Relaxed structures: Ru2IrCo

The amount of Pt in Ru2IrCo was varied, by putting it in place of one Co atom in cells of 32 and 16 atoms. In each cell the atoms and the lattice relaxed.

Ru2IrCo (P-6m2), spin-polarized, relaxed in PBEsol:
{"group": "P-6m2", "cell": {"a": 2.669, "c": 16.655}, "sites": [["Co", "2i", "2/3", "1/3", 0.1194], ["Ir", "2i", "2/3", "1/3", 0.3692], ["Ru", "1c", "1/3", "2/3", 0], ["Ru", "1d", "1/3", "2/3", 0.5], ["Ru", "2h", "1/3", "2/3", 0.2388]]}

Pt substituting for Co in Ru2IrCo (P-6m2), 12.5% Pt, spin-polarized, relaxed in PBEsol:
{"group": "P3m1", "cell": {"a": 5.353, "c": 16.737}, "sites": [["Co", "1a", 0, 0, 0.1208], ["Co", "3d", 0.004, 0.502, 0.1215], ["Co", "3d", 0.5016, 0.0032, 0.8805], ["Ir", "1a", 0, 0, 0.3692], ["Ir", "1a", 0, 0, 0.6288], ["Ir", "3d", 0.0008, 0.5004, 0.6287], ["Ir", "3d", 0.5002, 0.0004, 0.3692], ["Pt", "1a", 0, 0, 0.8813], ["Ru", "1b", "1/3", "2/3", 0.001], ["Ru", "1b", "1/3", "2/3", 0.2404], ["Ru", "1b", "1/3", "2/3", 0.4987], ["Ru", "1b", "1/3", "2/3", 0.7594], ["Ru", "3d", 0.3328, 0.1664, 0.2397], ["Ru", "3d", 0.3332, 0.1666, 0.499], ["Ru", "3d", 0.3389, 0.1694, 0.7569], ["Ru", "3d", 0.3417, 0.1709, 0.0046]]}

Pt substituting for Co in Ru2IrCo (P-6m2), 25% Pt, spin-polarized, relaxed in PBEsol:
16
Lattice="2.6843 0 0 -1.3421 2.3247 0 0 0 33.6351" pbc="T T T"
Co 1.342 0.775 1.942
Ru 0 1.55 3.921
Ir 1.342 0.775 6.086
Ru 0 1.55 8.25
Ir 1.342 0.775 10.423
Ru 0 1.55 12.553
Pt 1.342 0.775 14.815
Ru 0 1.55 17.066
Co 1.342 0.775 19.008
Ru 0 1.55 20.993
Ir 1.342 0.775 23.152
Ru 0 1.55 25.321
Ir 1.342 0.775 27.489
Ru 0 1.55 29.649
Co 1.342 0.775 31.629
Ru 0 1.55 33.602
